Relaxed structures: LaYCu2O4

In LaYCu2O4, every Y atom was replaced by Sc, Lu or Bi. Each began in the structure of LaYCu2O4, and the atoms and the lattice relaxed within its symmetry.

LaYCu2O4 (P-3m1), relaxed in PBEsol (VASP):
{"group": "P-3m1", "cell": {"a": 3.671, "c": 11.257}, "sites": [["Cu", "2d", "1/3", "2/3", 0.2568], ["La", "1a", 0, 0, 0], ["O", "2d", "1/3", "2/3", 0.097], ["O", "2d", "1/3", "2/3", 0.4166], ["Y", "1b", 0, 0, 0.5]]}

LaYCu2O4 (P-3m1), relaxed in LDA (GPAW):
{"group": "P-3m1", "cell": {"a": 3.639, "c": 11.158}, "sites": [["Cu", "2d", "1/3", "2/3", 0.2576], ["La", "1a", 0, 0, 0], ["O", "2d", "1/3", "2/3", 0.0978], ["O", "2d", "1/3", "2/3", 0.4174], ["Y", "1b", 0, 0, 0.5]]}

LaYCu2O4 (P-3m1), relaxed in GAM (VASP):
{"group": "P-3m1", "cell": {"a": 3.719, "c": 11.658}, "sites": [["Cu", "2d", "1/3", "2/3", 0.2549], ["La", "1a", 0, 0, 0], ["O", "2d", "1/3", "2/3", 0.0958], ["O", "2d", "1/3", "2/3", 0.4152], ["Y", "1b", 0, 0, 0.5]]}

LaYCu2O4 (P-3m1), relaxed in SCAN (VASP):
{"group": "P-3m1", "cell": {"a": 3.683, "c": 11.321}, "sites": [["Cu", "2d", "1/3", "2/3", 0.2583], ["La", "1a", 0, 0, 0], ["O", "2d", "1/3", "2/3", 0.0985], ["O", "2d", "1/3", "2/3", 0.417], ["Y", "1b", 0, 0, 0.5]]}

LaYCu2O4 (P-3m1), relaxed in WC (SIESTA):
{"group": "P-3m1", "cell": {"a": 3.681, "c": 11.304}, "sites": [["Cu", "2d", "1/3", "2/3", 0.257], ["La", "1a", 0, 0, 0], ["O", "2d", "1/3", "2/3", 0.0969], ["O", "2d", "1/3", "2/3", 0.4172], ["Y", "1b", 0, 0, 0.5]]}

LaScCu2O4 (P-3m1), relaxed in HSE06 (VASP):
{"group": "P-3m1", "cell": {"a": 3.546, "c": 11.437}, "sites": [["Cu", "2d", "1/3", "2/3", 0.2632], ["La", "1a", 0, 0, 0], ["O", "2d", "1/3", "2/3", 0.1037], ["O", "2d", "1/3", "2/3", 0.4223], ["Sc", "1b", 0, 0, 0.5]]}

LaScCu2O4 (P-3m1), relaxed in PBEsol (VASP):
{"group": "P-3m1", "cell": {"a": 3.534, "c": 11.298}, "sites": [["Cu", "2d", "1/3", "2/3", 0.2638], ["La", "1a", 0, 0, 0], ["O", "2d", "1/3", "2/3", 0.1042], ["O", "2d", "1/3", "2/3", 0.423], ["Sc", "1b", 0, 0, 0.5]]}

LaScCu2O4 (P-3m1), relaxed in r2SCAN (VASP):
{"group": "P-3m1", "cell": {"a": 3.548, "c": 11.406}, "sites": [["Cu", "2d", "1/3", "2/3", 0.2638], ["La", "1a", 0, 0, 0], ["O", "2d", "1/3", "2/3", 0.1047], ["O", "2d", "1/3", "2/3", 0.4224], ["Sc", "1b", 0, 0, 0.5]]}

LaScCu2O4 (P-3m1), relaxed in GAM (VASP):
{"group": "P-3m1", "cell": {"a": 3.589, "c": 11.668}, "sites": [["Cu", "2d", "1/3", "2/3", 0.2614], ["La", "1a", 0, 0, 0], ["O", "2d", "1/3", "2/3", 0.1021], ["O", "2d", "1/3", "2/3", 0.4214], ["Sc", "1b", 0, 0, 0.5]]}

LaScCu2O4 (P-3m1), relaxed in SCAN (VASP):
{"group": "P-3m1", "cell": {"a": 3.546, "c": 11.357}, "sites": [["Cu", "2d", "1/3", "2/3", 0.2645], ["La", "1a", 0, 0, 0], ["O", "2d", "1/3", "2/3", 0.105], ["O", "2d", "1/3", "2/3", 0.423], ["Sc", "1b", 0, 0, 0.5]]}

LaLuCu2O4 (P-3m1), relaxed in PBEsol (VASP):
{"group": "P-3m1", "cell": {"a": 3.631, "c": 11.282}, "sites": [["Cu", "2d", "1/3", "2/3", 0.2585], ["La", "1a", 0, 0, 0], ["Lu", "1b", 0, 0, 0.5], ["O", "2d", "1/3", "2/3", 0.0989], ["O", "2d", "1/3", "2/3", 0.4181]]}

LaLuCu2O4 (P-3m1), relaxed in r2SCAN (VASP):
{"group": "P-3m1", "cell": {"a": 3.646, "c": 11.383}, "sites": [["Cu", "2d", "1/3", "2/3", 0.2586], ["La", "1a", 0, 0, 0], ["Lu", "1b", 0, 0, 0.5], ["O", "2d", "1/3", "2/3", 0.0996], ["O", "2d", "1/3", "2/3", 0.4178]]}

LaLuCu2O4 (P-3m1), relaxed in GAM (VASP):
{"group": "P-3m1", "cell": {"a": 3.69, "c": 11.664}, "sites": [["Cu", "2d", "1/3", "2/3", 0.2583], ["La", "1a", 0, 0, 0], ["Lu", "1b", 0, 0, 0.5], ["O", "2d", "1/3", "2/3", 0.0984], ["O", "2d", "1/3", "2/3", 0.4179]]}

LaLuCu2O4 (P-3m1), relaxed in SCAN (VASP):
{"group": "P-3m1", "cell": {"a": 3.634, "c": 11.346}, "sites": [["Cu", "2d", "1/3", "2/3", 0.2589], ["La", "1a", 0, 0, 0], ["Lu", "1b", 0, 0, 0.5], ["O", "2d", "1/3", "2/3", 0.0998], ["O", "2d", "1/3", "2/3", 0.418]]}

LaBiCu2O4 (P-3m1), unstable to distortion according to a learned potential, relaxed in PBEsol (VASP):
{"group": "P-3m1", "cell": {"a": 3.775, "c": 11.298}, "sites": [["Bi", "1b", 0, 0, 0.5], ["Cu", "2d", "1/3", "2/3", 0.2502], ["La", "1a", 0, 0, 0], ["O", "2d", "1/3", "2/3", 0.0913], ["O", "2d", "1/3", "2/3", 0.4092]]}

LaBiCu2O4 (P-3m1), unstable to distortion according to a learned potential, relaxed in r2SCAN (VASP):
{"group": "P-3m1", "cell": {"a": 3.792, "c": 11.372}, "sites": [["Bi", "1b", 0, 0, 0.5], ["Cu", "2d", "1/3", "2/3", 0.2512], ["La", "1a", 0, 0, 0], ["O", "2d", "1/3", "2/3", 0.0924], ["O", "2d", "1/3", "2/3", 0.41]]}

LaBiCu2O4 (P-3m1), unstable to distortion according to a learned potential, relaxed in LDA (GPAW):
{"group": "P-3m1", "cell": {"a": 3.748, "c": 11.181}, "sites": [["Bi", "1b", 0, 0, 0.5], ["Cu", "2d", "1/3", "2/3", 0.2508], ["La", "1a", 0, 0, 0], ["O", "2d", "1/3", "2/3", 0.0917], ["O", "2d", "1/3", "2/3", 0.4101]]}

LaBiCu2O4 (P-3m1), unstable to distortion according to a learned potential, relaxed in GAM (VASP):
{"group": "P-3m1", "cell": {"a": 3.83, "c": 11.716}, "sites": [["Bi", "1b", 0, 0, 0.5], ["Cu", "2d", "1/3", "2/3", 0.2517], ["La", "1a", 0, 0, 0], ["O", "2d", "1/3", "2/3", 0.0928], ["O", "2d", "1/3", "2/3", 0.4101]]}

LaBiCu2O4 (P-3m1), unstable to distortion according to a learned potential, relaxed in WC (SIESTA):
{"group": "P-3m1", "cell": {"a": 3.794, "c": 11.35}, "sites": [["Bi", "1b", 0, 0, 0.5], ["Cu", "2d", "1/3", "2/3", 0.2499], ["La", "1a", 0, 0, 0], ["O", "2d", "1/3", "2/3", 0.0909], ["O", "2d", "1/3", "2/3", 0.409]]}

LaBiCu2O4 (P-3m1), held on the lattice of LaYCu2O4, relaxed in HSE06 (VASP):
{"group": "P-3m1", "cell": {"a": 3.678, "c": 11.416}, "sites": [["Bi", "1b", 0, 0, 0.5], ["Cu", "2d", "1/3", "2/3", 0.2508], ["La", "1a", 0, 0, 0], ["O", "2d", "1/3", "2/3", 0.0937], ["O", "2d", "1/3", "2/3", 0.4084]]}

LaBiCu2O4 (P-3m1), held on the lattice of LaYCu2O4, relaxed in PBEsol (VASP):
{"group": "P-3m1", "cell": {"a": 3.671, "c": 11.257}, "sites": [["Bi", "1b", 0, 0, 0.5], ["Cu", "2d", "1/3", "2/3", 0.25], ["La", "1a", 0, 0, 0], ["O", "2d", "1/3", "2/3", 0.0925], ["O", "2d", "1/3", "2/3", 0.4079]]}

LaBiCu2O4 (P-3m1), held on the lattice of LaYCu2O4, relaxed in r2SCAN (VASP):
{"group": "P-3m1", "cell": {"a": 3.691, "c": 11.353}, "sites": [["Bi", "1b", 0, 0, 0.5], ["Cu", "2d", "1/3", "2/3", 0.2511], ["La", "1a", 0, 0, 0], ["O", "2d", "1/3", "2/3", 0.0938], ["O", "2d", "1/3", "2/3", 0.4086]]}

LaBiCu2O4 (P-3m1), held on the lattice of LaYCu2O4, relaxed in GAM (VASP):
{"group": "P-3m1", "cell": {"a": 3.72, "c": 11.659}, "sites": [["Bi", "1b", 0, 0, 0.5], ["Cu", "2d", "1/3", "2/3", 0.2517], ["La", "1a", 0, 0, 0], ["O", "2d", "1/3", "2/3", 0.0941], ["O", "2d", "1/3", "2/3", 0.4088]]}

LaBiCu2O4 (P-3m1), held on the lattice of LaYCu2O4, relaxed in SCAN (VASP):
{"group": "P-3m1", "cell": {"a": 3.683, "c": 11.321}, "sites": [["Bi", "1b", 0, 0, 0.5], ["Cu", "2d", "1/3", "2/3", 0.2523], ["La", "1a", 0, 0, 0], ["O", "2d", "1/3", "2/3", 0.0946], ["O", "2d", "1/3", "2/3", 0.4093]]}
